Relaxed structures: La2Ni

One point defect at a time was put into La2Ni: Ni vacancy; O interstitial. The perfect cell has 30 atoms. Its lattice was held, and the atoms relaxed.

A neutral Ni vacancy in La2Ni (C2/m), 30-atom cell, relaxed in PBEsol:
29
Lattice="5.0591 0 -7.1171 -6.8502 0 -6.7112 -5.9546 9.3878 0.2029" pbc="T T T"
La -6.032 7.546 -13.039
La -2.899 0 -11.308
La -2.725 3.739 -11.261
Ni -5.06 5.701 -11.282
Ni 2.399 0 -9.482
La 0.091 1.858 -9.498
Ni -3.544 5.617 -9.253
La -5.864 7.529 -9.295
Ni -3.62 1.909 -9.247
La -5.88 3.772 -9.246
Ni -9.575 7.479 -9.044
La -2.522 0 -7.641
La -2.578 7.503 -7.488
La -2.552 3.727 -7.447
La -8.507 5.66 -7.244
La 0.737 0 -6.377
La 0.8 3.774 -6.327
La -5.136 1.841 -6.125
La -5.155 5.614 -6.124
Ni 1.712 1.882 -4.569
Ni -4.164 3.687 -4.368
Ni -4.242 7.506 -4.366
La -1.833 1.87 -4.343
La -1.829 5.649 -4.347
La -7.788 7.518 -4.14
La 0.947 0 -2.514
Ni -2.649 3.771 -2.339
La -4.985 5.616 -2.332
La -1.683 1.885 -0.573

A neutral O interstitial in La2Ni (C2/m), 30-atom cell, relaxed in PBEsol:
31
Lattice="5.0591 0 -7.1171 -6.8502 0 -6.7112 -5.9546 9.3878 0.2029" pbc="T T T"
La -6.073 7.587 -13.056
La -2.756 0.094 -11.256
La -2.755 3.812 -11.287
Ni -5.054 5.693 -11.281
La 0.076 1.906 -9.473
Ni 2.398 0.082 -9.441
La -5.907 3.785 -9.301
La -5.907 7.602 -9.301
Ni -3.557 1.917 -9.238
Ni -3.574 5.693 -9.236
Ni -9.511 7.658 -9.003
La -2.602 3.754 -7.512
La -2.602 7.632 -7.512
La -2.497 0.023 -7.447
La -8.67 5.693 -7.277
La 0.787 0.142 -6.345
La 0.777 3.8 -6.345
La -5.254 5.693 -6.326
La -5.167 1.856 -6.142
Ni 1.808 2.003 -4.579
Ni -4.146 3.67 -4.373
O -4.157 5.693 -4.384
Ni -4.146 7.717 -4.373
La -1.861 1.905 -4.342
La -1.848 5.693 -4.308
La -7.814 7.575 -4.17
Ni -10.102 9.383 -4.173
La 0.972 0.093 -2.559
Ni -2.661 3.729 -2.292
La -5.056 5.693 -2.294
La -1.602 1.975 -0.533
